Relaxed structures: GaAl2N3

In GaAl2N3, one Al atom in 12 (site 2 of 4) was replaced by Sc or Sn. All runs used one cell of 36 atoms, in which the atoms and the lattice relaxed.

GaAl2N3 (Cm), relaxed in r2SCAN (VASP):
{"group": "Cm", "cell": {"a": 11.471, "b": 3.133, "c": 7.415, "beta": 104.8}, "sites": [["Al", "2a", 0.1112, 0.5, 0.7194], ["Al", "2a", 0.2228, 0, 0.4474], ["Al", "2a", 0.3897, 0.5, 0.7747], ["Al", "2a", 0.4441, 0.5, 0.3924], ["Ga", "2a", 0.054, 0.5, 0.1117], ["Ga", "2a", 0.2775, 0, 0.0548], ["N", "2a", 0.0956, 0, 0.5709], ["N", "2a", 0.1526, 0, 0.1889], ["N", "2a", 0.2626, 0.5, 0.8956], ["N", "2a", 0.3173, 0.5, 0.5156], ["N", "2a", 0.4287, 0, 0.2467], ["N", "2a", 0.4838, 0, 0.8419]]}

Sc substituting for Al (site 2 of 4) in GaAl2N3 (Cm), 1 in 12, relaxed in r2SCAN (VASP):
36
Lattice="-1.8705 0 7.2119 -5.7654 -4.7383 0.0084 5.7654 -4.7383 -0.0084" pbc="T T T"
Ga 3.076 -6.33 0.406
Ga -2.668 -4.738 0.4
Ga 3.076 -3.146 0.406
Ga 0.423 -7.877 0.822
Ga 0.42 -4.738 0.796
Ga 0.423 -1.6 0.822
N 1.394 -6.319 1.366
N -4.37 -4.738 1.371
N 1.394 -3.158 1.366
N -1.282 -7.889 1.773
N -1.286 -4.738 1.779
N -1.282 -1.587 1.773
Al -1.381 -6.315 2.827
Al 4.389 -4.738 2.784
Al -1.381 -3.162 2.827
Al 1.721 -6.319 3.2
Al -4.046 -4.738 3.237
Al 1.721 -3.158 3.2
N 2.672 -4.738 3.576
N -3.082 -6.318 3.724
N -3.082 -3.158 3.724
N 0.038 -6.307 4.103
N -5.765 -4.738 4.145
N 0.038 -3.17 4.103
Al -0.031 -7.863 5.189
Al -0.097 -4.738 5.185
Al -0.031 -1.614 5.189
Al -2.715 -6.29 5.595
Sc 3.094 -4.738 5.583
Al -2.715 -3.187 5.595
N -1.671 -7.757 6.113
N -1.781 -4.738 6.069
N -1.671 -1.72 6.113
N -4.399 -6.318 6.469
N 1.237 -4.738 6.508
N -4.399 -3.158 6.469

Sc substituting for Al (site 2 of 4) in GaAl2N3 (Cm), 1 in 12, relaxed in PBEsol (VASP):
36
Lattice="-1.8694 0 7.212 -5.7677 -4.7414 0.007 5.7677 -4.7414 -0.007" pbc="T T T"
Ga 3.079 -6.333 0.405
Ga -2.672 -4.741 0.4
Ga 3.079 -3.15 0.405
Ga 0.423 -7.882 0.822
Ga 0.42 -4.741 0.796
Ga 0.423 -1.601 0.822
N 1.394 -6.322 1.359
N -4.374 -4.741 1.365
N 1.394 -3.161 1.359
N -1.282 -7.894 1.765
N -1.287 -4.741 1.77
N -1.282 -1.588 1.765
Al -1.38 -6.319 2.824
Al 4.393 -4.741 2.784
Al -1.38 -3.164 2.824
Al 1.724 -6.323 3.201
Al -4.047 -4.741 3.235
Al 1.724 -3.16 3.201
N 2.676 -4.741 3.586
N -3.083 -6.322 3.723
N -3.083 -3.161 3.723
N 0.037 -6.311 4.104
N -5.765 -4.741 4.143
N 0.037 -3.171 4.104
Al -0.03 -7.87 5.191
Al -0.092 -4.741 5.188
Al -0.03 -1.613 5.191
Al -2.715 -6.296 5.598
Sc 3.096 -4.741 5.586
Al -2.715 -3.187 5.598
N -1.675 -7.772 6.117
N -1.777 -4.741 6.077
N -1.675 -1.711 6.117
N -4.401 -6.322 6.478
N 1.25 -4.741 6.512
N -4.401 -3.161 6.478

Sn substituting for Al (site 2 of 4) in GaAl2N3 (Cm), 1 in 12, relaxed in r2SCAN (VASP):
36
Lattice="-1.9137 0 7.2276 -5.8169 -4.7461 0.0295 5.8169 -4.7461 -0.0295" pbc="T T T"
Ga 3.07 -6.354 0.418
Ga -2.687 -4.746 0.402
Ga 3.07 -3.139 0.418
Ga 0.415 -7.898 0.825
Ga 0.42 -4.746 0.793
Ga 0.415 -1.594 0.825
N 1.388 -6.335 1.377
N -4.398 -4.746 1.375
N 1.388 -3.157 1.377
N -1.302 -7.904 1.777
N -1.3 -4.746 1.78
N -1.302 -1.588 1.777
Al -1.398 -6.325 2.829
Al 4.439 -4.746 2.775
Al -1.398 -3.167 2.829
Al 1.725 -6.333 3.205
Al -4.075 -4.746 3.241
Al 1.725 -3.159 3.205
N 2.707 -4.746 3.584
N -3.112 -6.331 3.73
N -3.112 -3.161 3.73
N 0.035 -6.308 4.096
N 0.035 -3.185 4.096
N -5.791 -4.746 4.153
Al -0.017 -7.87 5.175
Al -0.172 -4.746 5.181
Al -0.017 -1.622 5.175
Al -2.769 -6.292 5.603
Al -2.769 -3.2 5.603
Sn 3.052 -4.746 5.671
N -1.651 -7.717 6.106
N -1.846 -4.746 6.075
N -1.651 -1.776 6.106
N -4.447 -6.339 6.49
N -4.447 -3.153 6.49
N 1.084 -4.746 6.56

Sn substituting for Al (site 2 of 4) in GaAl2N3 (Cm), 1 in 12, relaxed in PBEsol (VASP):
36
Lattice="-1.9119 0 7.2381 -5.8181 -4.7481 0.0277 5.8181 -4.7481 -0.0277" pbc="T T T"
Ga 3.074 -6.358 0.422
Ga -2.689 -4.748 0.405
Ga 3.074 -3.138 0.422
Ga 0.419 -7.902 0.829
Ga 0.42 -4.748 0.797
Ga 0.419 -1.595 0.829
N 1.387 -6.338 1.371
N -4.401 -4.748 1.372
N 1.387 -3.158 1.371
N -1.298 -7.905 1.769
N -1.299 -4.748 1.776
N -1.298 -1.591 1.769
Al -1.396 -6.328 2.832
Al 4.445 -4.748 2.77
Al -1.396 -3.168 2.832
Al 1.724 -6.338 3.206
Al -4.074 -4.748 3.244
Al 1.724 -3.158 3.206
N 2.708 -4.748 3.564
N -3.111 -6.334 3.737
N -3.111 -3.162 3.737
N 0.034 -6.312 4.107
N 0.034 -3.185 4.107
N -5.792 -4.748 4.156
Al -0.017 -7.878 5.188
Al -0.164 -4.748 5.196
Al -0.017 -1.618 5.188
Al -2.769 -6.299 5.616
Al -2.769 -3.197 5.616
Sn 3.045 -4.748 5.653
N -1.659 -7.74 6.127
N -1.839 -4.748 6.095
N -1.659 -1.756 6.127
N -4.449 -6.339 6.51
N -4.449 -3.157 6.51
N 1.106 -4.748 6.58
